Relaxed structures: Ba2SrTi3O9

In Ba2SrTi3O9, every Ti atom was replaced by Zr, Sn or Hf. Each began in the structure of Ba2SrTi3O9, and the atoms and the lattice relaxed within its symmetry.

Ba2SrZr3O9 (P4/mmm), relaxed in PBE:
{"group": "P4/mmm", "cell": {"a": 4.209, "c": 12.626}, "sites": [["Ba", "2h", 0.5, 0.5, 0.1681], ["O", "1b", 0, 0, 0.5], ["O", "2f", 0, 0.5, 0], ["O", "2g", 0, 0, 0.1677], ["O", "4i", 0, 0.5, 0.3382], ["Sr", "1d", 0.5, 0.5, 0.5], ["Zr", "1a", 0, 0, 0], ["Zr", "2g", 0, 0, 0.3361]]}

Ba2SrZr3O9 (P4/mmm), held on the lattice of Ba2SrTi3O9, relaxed in PBE:
{"group": "P4/mmm", "cell": {"a": 3.992, "c": 11.975}, "sites": [["Ba", "2h", 0.5, 0.5, 0.1688], ["O", "1b", 0, 0, 0.5], ["O", "2f", 0, 0.5, 0], ["O", "2g", 0, 0, 0.1676], ["O", "4i", 0, 0.5, 0.3398], ["Sr", "1d", 0.5, 0.5, 0.5], ["Zr", "1a", 0, 0, 0], ["Zr", "2g", 0, 0, 0.3356]]}
